Relaxed structures from a DFT study of Si on Y's site in Y3Al5O12 (Ia-3d)

They can include metastable forms and reference structures, such as a clean host or a free molecule. Learned potentials proposed many of the starting structures, and made any amorphous part.

A periodic cell (Al20O48SiY11, charge +1), relaxed in r2SCAN:
80
Lattice="6.0052 6.0052 -6.0052 6.0052 6.0052 6.0052 6.0052 -6.0052 -6.0052" pbc="T T T"
O 12.072 0.688 -9.987
Al 10.626 0.039 -9.057
O 9.439 1.2 -8.461
O 13.154 2.41 -8.48
Al 11.887 3.102 -7.429
O 8.433 3.312 -7.249
O 7.785 -0.39 -6.617
O 6.6 -4.213 -6.378
O 11.382 1.806 -6.352
O 12.598 4.246 -6.324
Al 8.998 -1.536 -6.01
Al 11.999 0.016 -5.99
Y 8.984 1.482 -6.004
Al 9.034 4.47 -6.046
Y 15.037 4.519 -5.971
Al 11.98 6.014 -5.983
O 6.58 1.766 -5.685
O 7.818 5.613 -5.653
O 10.244 -0.401 -5.46
O 13.786 6.356 -5.362
O 8.416 -2.694 -4.756
O 14.427 2.64 -4.806
O 9.626 3.356 -4.806
Y 6.017 -2.945 -4.537
Al 6.023 2.981 -4.519
Y 11.99 3.019 -4.473
O 12.424 0.593 -4.28
O 6.377 -0.601 -4.229
O 11.527 5.451 -4.202
O 8.672 1.168 -3.649
O 15.489 4.814 -3.608
O 4.781 2.373 -3.4
O 7.234 3.426 -3.371
O 13.235 8.409 -3.41
O 8.849 6.954 -3.316
Al 9.004 -2.943 -2.965
Y 4.488 0.003 -3.033
Al 7.502 0.018 -3.011
Y 10.513 0.002 -3.036
Al 3.028 3.011 -3.016
Al 8.988 2.977 -3.011
Y 13.483 6.009 -3.01
Al 10.342 5.908 -2.946
O 4.789 -2.366 -2.662
O 13.232 3.631 -2.652
O 10.821 2.309 -2.642
Si 7.275 6.699 -2.558
O 8.628 -1.207 -2.392
O 2.615 1.22 -2.407
O 9.436 4.604 -2.277
O 5.947 5.657 -1.881
O 6.371 0.604 -1.791
O 11.559 6.604 -1.821
Y 6.073 2.935 -1.556
Al 12.007 2.994 -1.521
Y 12.03 9.005 -1.526
O 8.391 2.534 -1.191
O 3.628 3.382 -1.237
O 9.633 8.686 -1.231
O 7.831 6.509 -0.848
O 4.245 -0.398 -0.653
O 10.284 0.355 -0.463
O 11.432 4.208 -0.37
Al 0.096 -0.038 -0.058
Y 2.95 1.435 -0.074
Y 9.011 4.465 -0.078
Al 9.017 1.469 0.043
Al 11.99 6.002 -0.035
Al 9.056 7.543 -0.024
O 6.612 4.237 0.306
O 5.356 1.778 0.37
O 11.447 10.234 0.379
O 10.185 6.348 0.576
O 9.666 2.621 1.211
Al 6.009 3 1.458
O 8.636 4.779 2.375
O 4.755 3.516 2.594
Al 9.015 2.998 2.978
Al 7.514 5.99 2.977
O 6.326 5.373 4.131

A periodic cell (Al20O48SiY11, charge -1), relaxed in r2SCAN:
80
Lattice="6.0052 6.0052 -6.0052 6.0052 6.0052 6.0052 6.0052 -6.0052 -6.0052" pbc="T T T"
Al 12.014 0.007 -12
O 11.483 0.712 -10.344
Al 10.574 0.005 -9.03
O 13.26 2.379 -8.575
O 9.385 1.218 -8.431
Al 11.993 3.019 -7.493
O 8.424 3.346 -7.238
O 7.802 -0.378 -6.607
O 6.611 -4.201 -6.422
O 11.391 1.794 -6.379
O 12.617 4.224 -6.372
Al 9.01 -1.519 -6
Al 11.963 -0.01 -6.03
Y 9.001 1.493 -6.006
Al 9.005 4.505 -6.031
Y 15.036 4.535 -5.983
O 6.595 1.782 -5.672
O 7.779 5.647 -5.607
O 10.204 -0.385 -5.351
O 13.803 6.385 -5.395
O 8.415 -2.667 -4.771
O 14.399 2.65 -4.794
O 9.62 3.382 -4.811
Y 5.989 -3.065 -4.528
Al 6.004 2.989 -4.513
Y 11.998 3.015 -4.507
O 12.403 0.607 -4.262
O 6.374 -0.583 -4.224
O 11.624 5.434 -4.232
O 8.672 1.194 -3.633
O 15.389 4.795 -3.613
O 4.756 2.396 -3.396
O 7.225 3.409 -3.378
O 9.299 7.205 -3.415
O 13.227 8.412 -3.386
Al 9.045 -2.944 -2.989
Y 4.503 0.012 -3.012
Al 7.508 0.025 -3.014
Y 10.514 0.018 -3.013
Al 8.983 3.02 -3.013
Al 15.006 3.014 -3.004
Al 10.498 5.957 -2.973
Y 13.532 6.02 -3.012
O 4.813 -2.403 -2.653
O 10.809 2.38 -2.658
O 13.208 3.636 -2.659
Si 7.689 6.491 -2.691
O 8.63 -1.207 -2.411
O 2.617 1.218 -2.416
O 9.474 4.712 -2.325
O 6.375 0.603 -1.794
O 11.653 6.6 -1.794
O 5.476 5.349 -1.688
Y 6.02 3.082 -1.557
Al 12.001 3.021 -1.522
Y 12.034 9.032 -1.508
O 8.403 2.616 -1.212
O 3.554 3.341 -1.215
O 9.643 8.693 -1.194
O 10.205 0.368 -0.658
O 7.816 6.476 -0.71
O 4.238 -0.376 -0.626
O 11.429 4.212 -0.35
Y 9.006 4.507 -0.064
Al 6.003 0.024 -0.012
Y 2.954 1.46 -0.03
Al 9.022 1.506 -0.001
Al 12.016 6 -0.007
Al 9.044 7.551 0.009
O 5.385 1.806 0.356
O 6.646 4.246 0.371
O 11.404 10.223 0.37
O 10.212 6.376 0.589
O 9.585 2.684 1.189
Al 6.022 3.009 1.475
O 8.651 4.795 2.409
O 4.799 3.588 2.614
Al 9.016 3 2.985
Al 7.503 5.999 2.988
O 6.34 5.384 4.165

A periodic cell (Al20O48SiY11, atomic moments summing to 0.7 μB), relaxed in r2SCAN:
80
Lattice="6.0052 6.0052 -6.0052 6.0052 6.0052 6.0052 6.0052 -6.0052 -6.0052" pbc="T T T"
O 11.585 0.706 -10.312
Al 10.6 0.022 -9.043
O 13.218 2.278 -8.537
O 9.399 1.208 -8.425
Al 11.956 3.016 -7.475
O 8.424 3.345 -7.241
O 7.787 -0.39 -6.605
O 6.614 -4.196 -6.434
O 11.387 1.785 -6.359
O 12.61 4.222 -6.378
Al 8.988 -1.534 -5.994
Al 11.928 -0.013 -6.01
Y 8.987 1.494 -6
Al 9.006 4.501 -6.028
Y 15.037 4.534 -5.978
Al 6.028 6.008 -5.987
O 6.587 1.778 -5.682
O 7.795 5.651 -5.589
O 10.201 -0.399 -5.391
O 13.792 6.375 -5.394
O 8.408 -2.697 -4.761
O 14.403 2.648 -4.797
O 9.614 3.38 -4.805
Y 5.985 -3.064 -4.537
Al 5.999 2.991 -4.527
Y 11.99 3.021 -4.512
O 12.409 0.599 -4.275
O 6.375 -0.6 -4.23
O 11.595 5.429 -4.226
O 8.67 1.19 -3.632
O 15.417 4.807 -3.608
O 4.76 2.393 -3.402
O 7.214 3.419 -3.39
O 13.233 8.41 -3.393
O 9.188 7.157 -3.319
Al 9.057 -2.928 -2.991
Y 4.516 0.009 -3.01
Al 7.502 0.02 -3.02
Y 10.509 0.025 -3.008
Al 8.962 3.027 -3.02
Al 15.018 3.023 -3.011
Al 10.474 5.933 -2.961
Y 13.531 6.02 -3.011
O 4.817 -2.408 -2.662
O 10.791 2.412 -2.658
O 13.217 3.637 -2.666
Si 7.72 6.592 -2.516
O 8.616 -1.221 -2.416
O 2.619 1.221 -2.419
O 9.344 4.766 -2.33
O 6.38 0.612 -1.796
O 5.681 5.463 -1.769
O 11.629 6.591 -1.798
Y 6.031 3.058 -1.562
Al 12.004 3.023 -1.532
Y 12.041 9.037 -1.515
O 8.397 2.616 -1.21
O 3.586 3.374 -1.226
O 9.642 8.699 -1.205
O 7.877 6.509 -0.798
O 4.234 -0.379 -0.636
O 10.213 0.371 -0.64
O 11.402 4.208 -0.368
Y 2.952 1.46 -0.077
Al 5.992 0.021 -0.015
Al 9.008 1.498 -0.005
Y 9.008 4.483 -0.036
Al 12.012 5.995 -0.012
Al 9.092 7.569 0.024
O 5.371 1.799 0.365
O 6.637 4.255 0.354
O 11.406 10.227 0.359
O 10.209 6.36 0.596
O 9.599 2.657 1.191
Al 6.024 3.007 1.467
O 8.654 4.79 2.397
O 4.794 3.571 2.606
Al 9.019 2.992 2.987
Al 7.507 5.996 2.982
O 6.344 5.391 4.163

A periodic cell (Al20O48SiY11, charge +1), relaxed in r2SCAN:
80
Lattice="6.0052 6.0052 -6.0052 6.0052 6.0052 6.0052 6.0052 -6.0052 -6.0052" pbc="T T T"
O 12.073 0.237 -10.016
Al 9.005 -3 -8.988
Al 9.04 2.972 -9.003
Al 14.973 3.007 -9.001
Al 10.63 -0.085 -8.9
O 13.222 2.589 -8.633
O 9.48 1.182 -8.427
Al 12.012 3.015 -7.484
O 8.427 3.338 -7.229
O 7.778 -0.349 -6.649
O 11.407 1.785 -6.37
O 6.587 -4.262 -6.288
O 12.589 4.234 -6.328
Al 9.127 4.433 -6.059
Al 9.004 -1.473 -6.028
Y 9.026 1.476 -6.035
Y 14.98 4.521 -6.014
Al 12.003 6.016 -5.992
O 6.582 1.766 -5.668
O 10.229 -0.361 -5.411
O 13.784 6.406 -5.408
O 7.877 5.478 -5.301
O 8.373 -2.557 -4.812
O 14.43 2.677 -4.768
O 9.628 3.326 -4.787
Al 5.869 2.924 -4.574
Y 12.037 2.985 -4.487
Y 6.07 -2.913 -4.441
O 6.373 -0.598 -4.221
O 12.341 0.625 -4.164
O 11.572 5.417 -4.201
Si 7.471 5.309 -3.662
O 9.337 7.339 -3.73
O 8.615 1.223 -3.608
O 15.436 4.798 -3.578
O 7.125 3.663 -3.525
O 4.783 2.375 -3.336
O 13.233 8.359 -3.345
Al 10.372 6.111 -3.08
Y 4.495 0.008 -2.983
Al 7.499 -0.009 -2.991
Y 10.509 -0.032 -3.025
Al 9.027 2.931 -3.031
Y 13.502 5.993 -3.003
O 8.902 5.019 -2.759
O 4.777 -2.371 -2.604
O 10.771 2.471 -2.6
O 13.229 3.589 -2.594
O 8.67 -1.169 -2.369
O 2.62 1.217 -2.378
O 6.38 0.615 -1.782
O 11.527 6.572 -1.812
O 5.745 5.28 -1.72
Y 5.992 3.024 -1.452
Al 12.012 2.991 -1.452
Y 11.985 8.976 -1.519
O 8.423 2.711 -1.254
O 3.61 3.368 -1.2
O 9.611 8.644 -1.205
O 4.212 -0.34 -0.613
O 10.242 0.395 -0.528
O 11.364 4.228 -0.377
O 7.798 6.378 -0.399
Y 3.009 1.544 0.045
Al 8.999 1.538 -0.004
Al 6.052 6.006 0.002
Al 11.972 6.001 -0.027
Al 9.007 7.524 0.023
Y 8.939 4.57 0.1
O 11.382 10.213 0.335
O 5.401 1.797 0.369
O 6.632 4.189 0.438
O 10.236 6.4 0.644
O 9.641 2.617 1.233
Al 6.003 2.98 1.534
O 8.629 4.779 2.413
O 4.795 3.626 2.649
Al 7.507 6.012 3.005
O 6.398 5.397 4.243
Al 5.977 5.972 5.948

A periodic cell (Al20O48SiY11, atomic moments summing to 0.7 μB), relaxed in r2SCAN:
80
Lattice="6.0052 6.0052 -6.0052 6.0052 6.0052 6.0052 6.0052 -6.0052 -6.0052" pbc="T T T"
O 11.599 0.692 -10.335
Al 10.612 0.017 -9.068
O 13.205 2.257 -8.546
O 9.411 1.194 -8.441
Al 11.956 3.007 -7.485
O 8.435 3.327 -7.258
O 7.801 -0.405 -6.618
O 6.63 -4.212 -6.45
O 11.397 1.777 -6.365
O 12.62 4.209 -6.391
Al 9.001 -1.551 -6.01
Al 11.956 -0.018 -6.021
Y 9.001 1.48 -6.015
Al 9.018 4.481 -6.043
Y 15.045 4.52 -5.993
Al 6.042 5.992 -6.009
O 6.601 1.761 -5.696
O 7.807 5.63 -5.61
O 10.223 -0.415 -5.424
O 13.803 6.356 -5.404
O 8.419 -2.713 -4.774
O 14.422 2.632 -4.811
O 9.626 3.363 -4.819
Y 5.995 -3.079 -4.556
Al 6.016 2.977 -4.543
Y 12.003 3.011 -4.522
O 12.424 0.584 -4.287
O 6.386 -0.615 -4.243
O 11.598 5.418 -4.237
O 8.684 1.166 -3.648
O 15.439 4.79 -3.617
O 4.779 2.378 -3.416
O 7.231 3.4 -3.403
O 13.244 8.396 -3.411
O 9.179 7.135 -3.325
Y 4.523 -0.011 -3.026
Al 7.514 0 -3.033
Y 10.523 0.003 -3.024
Al 3.025 3.007 -3.024
Al 8.982 3.005 -3.032
Al 10.469 5.918 -2.971
Y 13.537 6.001 -3.028
O 4.822 -2.419 -2.678
O 10.811 2.379 -2.674
O 13.233 3.623 -2.679
Si 7.668 6.571 -2.519
O 8.625 -1.246 -2.431
O 2.635 1.207 -2.431
O 9.389 4.715 -2.332
O 6.391 0.597 -1.81
O 5.757 5.511 -1.815
O 11.638 6.577 -1.813
Y 6.055 3.028 -1.571
Al 12.018 3.005 -1.548
Y 12.053 9.018 -1.532
O 8.406 2.587 -1.224
O 3.613 3.364 -1.242
O 9.654 8.684 -1.219
O 7.887 6.492 -0.802
O 10.223 0.35 -0.657
O 4.245 -0.397 -0.649
O 11.422 4.19 -0.381
Y 2.963 1.444 -0.084
Y 9.028 4.461 -0.062
Al 6.002 0.004 -0.024
Al 9.02 1.476 -0.017
Al 12.024 5.978 -0.026
Al 9.104 7.552 0.008
O 6.645 4.242 0.329
O 11.418 10.21 0.343
O 5.384 1.781 0.351
O 10.222 6.343 0.581
O 9.612 2.639 1.175
Al 6.035 2.994 1.449
O 8.663 4.776 2.38
O 4.803 3.552 2.589
Al 3.062 3.047 3
Al 9.027 2.979 2.969
Al 7.521 5.983 2.969
O 6.356 5.374 4.146

A periodic cell (Al20O48SiY11, atomic moments summing to 0.6 μB), relaxed in r2SCAN:
80
Lattice="6.0052 6.0052 -6.0052 6.0052 6.0052 6.0052 6.0052 -6.0052 -6.0052" pbc="T T T"
O 11.774 0.651 -10.143
Al 10.501 0.038 -9.082
O 13.119 2.227 -8.528
O 9.363 1.216 -8.445
Al 11.909 3.04 -7.458
O 8.406 3.337 -7.247
O 7.765 -0.378 -6.625
O 6.582 -4.208 -6.381
O 12.602 4.221 -6.373
O 11.352 1.809 -6.335
Al 8.97 -1.522 -6.02
Al 11.952 0.02 -5.951
Y 8.958 1.496 -5.994
Al 9.003 4.489 -6.036
Y 15.007 4.506 -5.999
Al 6.051 5.988 -5.996
O 6.565 1.773 -5.681
O 7.791 5.628 -5.608
O 10.2 -0.385 -5.449
O 13.783 6.356 -5.391
O 8.351 -2.626 -4.769
O 14.389 2.632 -4.81
O 9.596 3.368 -4.804
Y 5.989 -2.993 -4.535
Al 5.989 2.985 -4.523
Y 11.964 3.037 -4.488
O 6.337 -0.594 -4.237
O 12.38 0.595 -4.24
O 11.589 5.41 -4.222
O 8.648 1.17 -3.636
O 15.4 4.789 -3.609
O 9.342 7.264 -3.604
O 4.752 2.378 -3.4
O 7.2 3.429 -3.373
O 13.21 8.418 -3.409
Y 4.475 0.006 -3.015
Al 7.485 -0.01 -3.028
Y 10.488 0.004 -3.001
Al 8.969 3.027 -3.016
Al 10.389 5.984 -3.008
Y 13.466 6.006 -3.01
O 4.783 -2.392 -2.659
O 10.79 2.352 -2.646
O 13.209 3.615 -2.647
Si 7.158 6.498 -2.514
O 8.593 -1.257 -2.416
O 2.606 1.215 -2.407
O 9.439 4.694 -2.322
O 6.367 0.594 -1.802
O 5.758 5.662 -1.848
O 11.596 6.6 -1.818
Y 6.034 2.941 -1.556
Al 11.988 2.997 -1.516
Y 12.01 9.017 -1.524
O 8.382 2.577 -1.211
O 3.613 3.379 -1.224
O 9.606 8.662 -1.239
O 7.746 6.473 -0.759
O 4.231 -0.388 -0.629
O 10.23 0.354 -0.551
O 11.405 4.205 -0.365
Y 8.999 4.483 -0.1
Al 5.983 0.003 0
Al 8.996 1.483 0.011
Al 11.972 6.002 -0.036
Al 9.01 7.534 -0.028
Y 2.968 1.46 0.051
O 5.406 1.789 0.349
O 6.589 4.251 0.295
O 11.395 10.221 0.367
O 10.164 6.357 0.563
O 9.612 2.638 1.196
Al 6.002 3.023 1.455
O 8.619 4.789 2.388
O 4.794 3.633 2.592
Al 3.064 3 2.97
Al 8.985 3.005 2.974
Al 7.489 5.997 3.005
Al 8.996 8.996 3.004
O 6.32 5.388 4.179

A periodic cell (Al20O48SiY11, charge -1), relaxed in r2SCAN:
80
Lattice="6.0052 6.0052 -6.0052 6.0052 6.0052 6.0052 6.0052 -6.0052 -6.0052" pbc="T T T"
O 11.729 0.461 -10.174
Al 10.482 -0.014 -9.002
O 13.247 2.572 -8.642
O 9.382 1.215 -8.424
Al 12.024 3.032 -7.506
O 8.42 3.349 -7.24
O 7.806 -0.35 -6.629
O 11.421 1.801 -6.387
O 12.618 4.232 -6.351
O 6.592 -4.218 -6.347
Al 9.02 -1.488 -6.033
Al 6.013 0.006 -6.013
Y 9.019 1.506 -6.01
Al 9.029 4.5 -6.042
Y 15.014 4.506 -6.018
Al 12.013 6.01 -5.996
O 6.629 1.795 -5.648
O 7.788 5.614 -5.562
O 10.248 -0.352 -5.461
O 13.809 6.375 -5.398
O 8.409 -2.586 -4.81
O 14.427 2.662 -4.781
O 9.623 3.38 -4.804
Y 6.063 -2.981 -4.48
Al 6.002 3 -4.526
Y 12.015 3.016 -4.489
O 6.395 -0.589 -4.215
O 12.357 0.628 -4.198
O 11.629 5.412 -4.213
O 9.544 7.344 -3.702
O 8.638 1.241 -3.622
O 15.37 4.787 -3.593
O 4.807 2.404 -3.373
O 7.21 3.65 -3.401
O 13.223 8.404 -3.389
Si 7.137 5.802 -3.104
Y 4.507 0.001 -3.006
Al 7.525 0.011 -3.003
Y 10.518 0.015 -3.006
Al 3.005 2.996 -2.992
Al 9.04 3.043 -2.998
Al 10.433 6.021 -3.003
Y 13.466 6.006 -3.01
Al 9.019 8.991 -3.013
O 4.785 -2.389 -2.633
O 10.814 2.357 -2.627
O 13.222 3.604 -2.617
O 8.677 -1.173 -2.382
O 2.638 1.216 -2.415
O 9.534 4.691 -2.316
O 5.719 5.409 -1.864
O 6.386 0.601 -1.795
O 11.633 6.615 -1.789
Y 6.031 2.978 -1.5
Al 12 3.005 -1.484
Y 11.998 8.997 -1.526
O 8.389 2.61 -1.226
O 3.628 3.371 -1.22
O 9.627 8.642 -1.211
O 4.246 -0.372 -0.618
O 10.241 0.372 -0.566
O 7.804 6.378 -0.417
O 11.456 4.223 -0.332
Y 9.022 4.54 -0.071
Al 9.013 1.508 0.004
Al 6.056 6.028 0.016
Al 9.028 7.518 0.02
Y 3.009 1.477 0.081
O 5.443 1.792 0.333
O 11.399 10.207 0.343
O 6.59 4.215 0.35
O 10.261 6.394 0.616
O 9.636 2.632 1.21
Al 5.99 3.006 1.491
O 8.639 4.792 2.397
O 4.809 3.671 2.625
Al 9.014 3.012 2.982
Al 7.507 6.011 2.99
O 6.359 5.396 4.184
Al 6.037 5.984 5.961

A periodic cell (Al20O48SiY11, charge -1), relaxed in r2SCAN:
80
Lattice="6.0052 6.0052 -6.0052 6.0052 6.0052 6.0052 6.0052 -6.0052 -6.0052" pbc="T T T"
O 11.529 0.678 -10.33
Al 10.629 -0.012 -9.006
Al 9.039 2.981 -9.008
Al 15.007 3.022 -8.982
O 13.257 2.558 -8.634
O 9.428 1.199 -8.407
Al 12.029 3.015 -7.5
O 8.433 3.338 -7.226
O 7.834 -0.398 -6.606
O 6.651 -4.224 -6.41
O 11.428 1.786 -6.375
O 12.636 4.218 -6.352
Al 9.059 -1.527 -6.001
Al 6.038 -0.028 -5.996
Y 9.053 1.469 -6.017
Al 9.038 4.478 -6.023
Y 15.057 4.51 -5.992
Al 6.029 6 -5.978
O 6.634 1.758 -5.659
O 7.821 5.611 -5.478
O 13.841 6.377 -5.405
O 10.245 -0.389 -5.347
O 8.461 -2.672 -4.792
O 14.44 2.645 -4.782
O 9.645 3.351 -4.804
Y 6.031 -3.089 -4.482
Al 6.024 2.96 -4.51
Y 12.048 2.984 -4.504
O 6.41 -0.611 -4.217
O 12.392 0.613 -4.2
O 11.685 5.401 -4.22
O 8.696 1.175 -3.617
O 15.435 4.782 -3.6
O 9.326 7.134 -3.544
O 4.799 2.376 -3.375
O 7.254 3.423 -3.38
O 13.251 8.374 -3.363
Y 4.537 -0.012 -3.003
Al 7.542 -0.013 -3.002
Y 10.546 -0.013 -2.999
Al 3.036 2.999 -3
Al 9.003 2.957 -3.028
Si 7.938 5.98 -3.032
Al 10.58 5.991 -3.005
Y 13.596 5.99 -3.003
O 4.797 -2.401 -2.625
O 10.81 2.44 -2.64
O 13.253 3.607 -2.638
O 9.326 4.843 -2.481
O 8.695 -1.201 -2.384
O 2.656 1.198 -2.405
O 6.41 0.584 -1.787
O 11.681 6.581 -1.787
O 5.52 5.3 -1.677
Al 12.038 3.007 -1.503
Y 6.036 3.068 -1.52
Y 12.047 8.998 -1.497
O 8.46 2.647 -1.214
O 3.601 3.324 -1.213
O 9.638 8.627 -1.205
O 10.245 0.365 -0.654
O 4.252 -0.388 -0.607
O 7.819 6.37 -0.497
O 11.418 4.207 -0.371
Al 6.041 0 -0.008
Y 2.997 1.471 -0.027
Al 9.059 1.504 -0.002
Y 8.998 4.508 0.029
Al 6.03 5.986 -0.026
Al 9.037 7.506 0.022
O 5.412 1.77 0.372
O 6.647 4.197 0.411
O 11.427 10.196 0.373
O 10.26 6.368 0.609
O 9.606 2.653 1.218
Al 6.033 2.968 1.506
O 8.66 4.784 2.408
O 4.805 3.536 2.643
Al 7.524 5.994 3.005
O 6.393 5.366 4.211

A periodic cell (Al40O96SiY23, charge +1), relaxed in r2SCAN:
160
Lattice="0 0 -12.0104 0 12.0104 0 12.0104 0 0" pbc="T T T"
Al 9.007 1.493 -11.977
Al 3.001 4.456 -11.964
Y 8.998 4.503 -12.003
Al 6.005 5.985 -11.999
Y 3.006 7.475 -12.005
Al 9.014 7.509 -12.008
Y 9.026 10.508 -12.001
Al 5.977 11.996 -11.993
O 0.601 7.775 -11.666
O 5.337 1.759 -11.603
O 6.609 4.185 -11.623
O 11.439 10.239 -11.633
O 1.805 11.601 -11.645
O 7.774 0.363 -11.38
O 4.224 5.589 -11.378
O 10.223 6.367 -11.403
O 9.649 2.612 -10.767
O 8.425 8.655 -10.791
O 3.631 9.35 -10.804
O 2.397 3.292 -10.722
Al 6.003 2.963 -10.5
Y 0.001 3.059 -10.519
Al 0.023 8.995 -10.522
Y 5.992 8.994 -10.505
O 0.375 5.39 -10.218
O 6.377 6.598 -10.22
O 5.53 11.448 -10.195
O 0.053 0.705 -9.966
O 8.635 4.793 -9.612
O 2.667 7.182 -9.623
O 9.479 10.846 -9.609
O 7.232 2.39 -9.361
O 4.753 3.486 -9.37
O 10.795 8.398 -9.392
O 1.236 9.452 -9.378
O 2.839 0.943 -9.3
Y 7.479 0.007 -9.007
Al 10.615 0.063 -9.045
Al 9.007 3.012 -9
Al 1.499 6.021 -9.005
Y 4.511 6.018 -8.993
Al 7.507 6.008 -8.998
Y 10.498 6.039 -9.018
Al 2.989 8.989 -9.006
Al 9.038 9.029 -9.014
Al 2.991 3.063 -8.943
Al 4.344 11.909 -8.936
O 10.781 3.658 -8.646
O 4.824 8.34 -8.634
O 7.237 9.645 -8.649
Si 1.265 0.697 -8.547
O 1.128 2.406 -8.452
O 9.439 1.224 -8.415
O 2.604 4.784 -8.388
O 8.634 7.236 -8.395
O 3.437 10.613 -8.265
O 11.939 11.678 -7.872
O 5.548 0.607 -7.805
O 6.375 5.377 -7.791
O 0.362 6.608 -7.791
Y 0.081 8.97 -7.555
Y 6.007 2.999 -7.49
Al 6.02 9.005 -7.511
Al 11.876 3.116 -7.414
O 3.612 2.673 -7.213
O 8.415 3.37 -7.208
O 2.374 8.557 -7.193
O 9.658 9.423 -7.245
O 1.822 0.513 -6.84
O 10.224 5.64 -6.598
O 4.226 6.352 -6.59
O 7.781 11.668 -6.63
O 6.623 7.787 -6.374
O 5.441 10.215 -6.357
O 11.377 1.828 -6.333
O 0.593 4.258 -6.329
Y 3.018 10.463 -6.063
Al 11.997 0.036 -5.974
Al 3.047 1.533 -6.006
Y 8.983 1.516 -5.989
Y 3.01 4.516 -5.956
Al 9.002 4.517 -5.987
Al -0.001 6.033 -5.98
Al 6.013 6.001 -5.993
Al 3.016 7.481 -5.974
Y 9.019 7.522 -6.009
Al 8.995 10.521 -6.035
Al 5.987 12.003 -6.01
O 0.613 10.277 -5.689
O 6.587 1.781 -5.636
O 5.406 4.211 -5.617
O 11.423 7.812 -5.647
O 10.236 11.652 -5.47
O 4.181 0.346 -5.406
O 7.794 5.647 -5.389
O 1.795 6.363 -5.364
O 2.392 2.619 -4.787
O 9.605 3.383 -4.773
O 3.629 8.642 -4.796
O 8.412 9.399 -4.802
Al 6 2.994 -4.485
Y 12.002 3.032 -4.467
Al 0.011 9.042 -4.533
Y 6.013 9.003 -4.498
O 0.409 0.605 -4.26
O 11.635 5.408 -4.202
O 5.638 6.602 -4.203
O 6.37 11.419 -4.21
O 8.638 1.21 -3.618
O 3.372 4.766 -3.591
O 9.378 7.226 -3.607
O 2.638 10.781 -3.608
O 4.779 2.383 -3.362
O 1.214 8.413 -3.399
O 10.796 9.632 -3.4
O 7.215 3.59 -3.35
Al 7.501 0.007 -2.99
Al 2.996 2.988 -2.985
Al 9 3 -2.989
Y 1.502 5.999 -2.989
Al 4.507 5.984 -2.99
Y 7.505 6.006 -2.991
Al 10.504 6.012 -2.992
Al 3.01 8.992 -3.01
Al 9.016 9.013 -3.005
Al 1.509 11.991 -3.019
Y 4.504 11.986 -2.991
Y 10.502 12.005 -3.03
O 10.79 2.373 -2.628
O 1.204 3.596 -2.621
O 7.236 8.414 -2.626
O 4.799 9.599 -2.63
O 2.617 1.203 -2.39
O 9.377 4.787 -2.385
O 3.366 7.196 -2.408
O 8.656 10.816 -2.381
O 0.322 11.402 -1.855
O 6.378 0.613 -1.769
O 5.637 5.377 -1.773
O 11.649 6.604 -1.784
Y 5.987 2.98 -1.484
Al 11.993 2.993 -1.494
Y 0.013 9 -1.518
Al 6.011 9 -1.491
O 8.415 2.615 -1.195
O 3.582 3.34 -1.19
O 9.628 8.643 -1.215
O 2.41 9.322 -1.235
O 1.788 5.588 -0.572
O 7.795 6.368 -0.593
O 4.238 11.616 -0.633
O 10.274 0.374 -0.476
O 0.58 1.79 -0.352
O 11.394 4.211 -0.361
O 5.404 7.771 -0.369
O 6.607 10.217 -0.346
Al 0.089 11.968 -0.058
Y 2.939 1.428 -0.037
Al 0 6.007 -0.003
Al 3.032 10.46 -0.035
